Computed properties of Mg2InAsN4 (Pmn21)

This crystal was derived from Mg2InPN4 (Pmn21) by replacing P by As.

Method
Structure relaxed by r2SCAN in the program VASP. Also run on that structure: the hybrid HSE06 (VASP). Relaxed separately: PBEsol (VASP).

Computing times, on virtual CPUs of a shared Intel Xeon server
Method | k-points | One run
r2SCAN (VASP) | 4×4×5 | 4.8 min on 2 CPUs
PBEsol (VASP) | 4×4×5 | 5.4 min on 1 CPU
SCAN0 (VASP) | 2×3×3 | 5 min on 12 CPUs
HSE06 (VASP) | 2×3×3 | 3.7 min on 12 CPUs
HSE06+BSE (VASP) | 4×5×5 | 27 min on 16 CPUs
One run is the wall time to compute the 16-atom cell from scratch, at fixed geometry with those k-points, plus any analysis of its bands, orbitals and charges, which differs between methods. The time of a method with +BSE in its name includes its semilocal bands and screening, but not the run whose gap it borrows.

Structure
The crystal is orthorhombic (Pmn21). Its primitive cell in POSCAR format:
Mg2InAsN4
1.0
6.6088 0 0
0 5.788 0
0 0 5.3431
N Mg As In
8 4 2 2
Direct
0 0.6266 0.9082
0.5 0.3734 0.4082
0 0.3138 0.3425
0.5 0.6862 0.8425
0.2202 0.174 0.889
0.2798 0.826 0.389
0.7798 0.174 0.889
0.7202 0.826 0.389
0.248 0.8317 0.9997
0.252 0.1683 0.4997
0.752 0.8317 0.9997
0.748 0.1683 0.4997
0 0.3267 0.006
0.5 0.6733 0.506
0 0.6544 0.5006
0.5 0.3456 0.0006

Properties
Property | Method and value
Band gap (eV) | r2SCAN gives 2.15, HSE06 gives 3.00, PBEsol gives 1.61
Formation energy (eV/atom) | r2SCAN gives −0.576, PBEsol gives −0.475
Volume per atom (Å³) | r2SCAN gives 12.77, PBEsol gives 12.82
Mean static permittivity | PBEsol gives 9.7

In r2SCAN the gap is nearly direct; the valence edge is mainly N p; the conduction edge is mainly N s and In s. In GPAW, PBEsol gives a formation energy of −0.432 eV/atom (while in VASP it gives −0.475 eV/atom). SCAN0 typically makes a semiconductor's gap 0.7 eV too wide. The hybrid SCAN0 in the program VASP disagrees on the band gap, giving 3.96 eV. Excitons were added by the Bethe-Salpeter equation (HSE06+BSE, in VASP), on r2SCAN bands moved rigidly to the gap of HSE06. The equation's k-mesh and limited bands can put its refractive index 5% off, or 10% near the absorption edge. HSE06's gap is often 1 to 3 eV too narrow in a wide-gap crystal, and about 1 eV in a thin film, which puts the excitons too low by as much, and an index up to 15% too high. In HSE06+BSE, the mean refractive index at 589 nm is 2.41.

Stability
At 0 K, PBEsol finds no imaginary vibration at the zone centre.